Relaxed structures: CoAg

In CoAg, the spins of the Co atoms were started parallel, alternating in sign from one plane of Co to the next, or absent. The atoms, the lattice and the sizes of the moments relaxed in each state.

CoAg (P3m1), spins ferromagnetic, relaxed in PBEsol (VASP):
{"group": "P3m1", "cell": {"a": 2.679, "c": 8.789}, "sites": [["Ag", "1a", 0, 0, 0.9829], ["Ag", "1b", "1/3", "2/3", 0.2663], ["Co", "1a", 0, 0, 0.5237], ["Co", "1c", "2/3", "1/3", 0.7271]]}

CoAg (P3m1), spins ferromagnetic, relaxed in LDA (CP2K):
{"group": "P3m1", "cell": {"a": 2.669, "c": 8.688}, "sites": [["Ag", "1a", 0, 0, 0.9824], ["Ag", "1b", "1/3", "2/3", 0.2667], ["Co", "1a", 0, 0, 0.5238], ["Co", "1c", "2/3", "1/3", 0.7271]]}

CoAg (started in P3m1), spins alternating (11-20) planes, relaxed in PBEsol (VASP):
{"group": "Pm", "cell": {"a": 4.738, "b": 2.646, "c": 8.7, "beta": 90.85}, "sites": [["Ag", "1a", 0.0073, 0, 0.0176], ["Ag", "1a", 0.3213, 0, 0.7329], ["Ag", "1b", 0.5073, 0.5, 0.0176], ["Ag", "1b", 0.8213, 0.5, 0.7328], ["Co", "1a", 0.688, 0, 0.2741], ["Co", "1a", 0.9834, 0, 0.4755], ["Co", "1b", 0.1882, 0.5, 0.274], ["Co", "1b", 0.4833, 0.5, 0.4755]]}

CoAg (P3m1), no spin, relaxed in PBEsol (VASP):
{"group": "P3m1", "cell": {"a": 2.669, "c": 8.68}, "sites": [["Ag", "1a", 0, 0, 0.9812], ["Ag", "1b", "1/3", "2/3", 0.2681], ["Co", "1a", 0, 0, 0.5259], ["Co", "1c", "2/3", "1/3", 0.7247]]}

CoAg (P3m1), no spin, relaxed in LDA (CP2K):
{"group": "P3m1", "cell": {"a": 2.657, "c": 8.597}, "sites": [["Ag", "1a", 0, 0, 0.9808], ["Ag", "1b", "1/3", "2/3", 0.2685], ["Co", "1a", 0, 0, 0.5261], ["Co", "1c", "2/3", "1/3", 0.7247]]}
